Relaxed structures: Sc3InN4

A uniaxial stress strained Sc3InN4 along [1-100]. Positive strain is tensile. Indices refer to the conventional cell of the ordered crystal (R-3m). On the cubic axes of the simpler crystal in which Sc and In aren't told apart, [1-100] is of the type <211>. The atoms and the rest of the lattice relaxed, so that the only stress is the imposed one.

Sc3InN4 (R-3m), +1.2% uniaxial strain along [1-100], relaxed in PBE (Quantum ESPRESSO):
{"group": "C2/m", "cell": {"a": 5.669, "b": 3.225, "c": 10.606, "beta": 100.04}, "sites": [["In", "2a", 0, 0, 0], ["N", "4i", 0.1216, 0.5, 0.8673], ["N", "4i", 0.1256, 0, 0.3762], ["Sc", "2d", 0, 0.5, 0.5], ["Sc", "4i", 0.2498, 0, 0.7482]]}

Sc3InN4 (R-3m), +2.4% uniaxial strain along [1-100], relaxed in PBE (Quantum ESPRESSO):
{"group": "C2/m", "cell": {"a": 5.736, "b": 3.217, "c": 10.581, "beta": 99.9}, "sites": [["In", "2a", 0, 0, 0], ["N", "4i", 0.1207, 0.5, 0.8672], ["N", "4i", 0.1259, 0, 0.3762], ["Sc", "2d", 0, 0.5, 0.5], ["Sc", "4i", 0.2496, 0.5, 0.2518]]}

Sc3InN4 (R-3m), +3.6% uniaxial strain along [1-100], relaxed in PBE (Quantum ESPRESSO):
{"group": "C2/m", "cell": {"a": 5.804, "b": 3.208, "c": 10.557, "beta": 99.69}, "sites": [["In", "2a", 0, 0, 0], ["N", "4i", 0.1197, 0.5, 0.8671], ["N", "4i", 0.1262, 0, 0.3762], ["Sc", "2d", 0, 0.5, 0.5], ["Sc", "4i", 0.2487, 0.5, 0.2517]]}

Sc3InN4 (R-3m), +3.6% uniaxial strain along [1-100], other dimensions held, relaxed in PBE (Quantum ESPRESSO):
{"group": "C2/m", "cell": {"a": 5.804, "b": 3.234, "c": 10.641, "beta": 100.47}, "sites": [["In", "2a", 0, 0, 0], ["N", "4i", 0.1222, 0.5, 0.8672], ["N", "4i", 0.1254, 0, 0.3762], ["Sc", "2d", 0, 0.5, 0.5], ["Sc", "4i", 0.2477, 0.5, 0.2517]]}
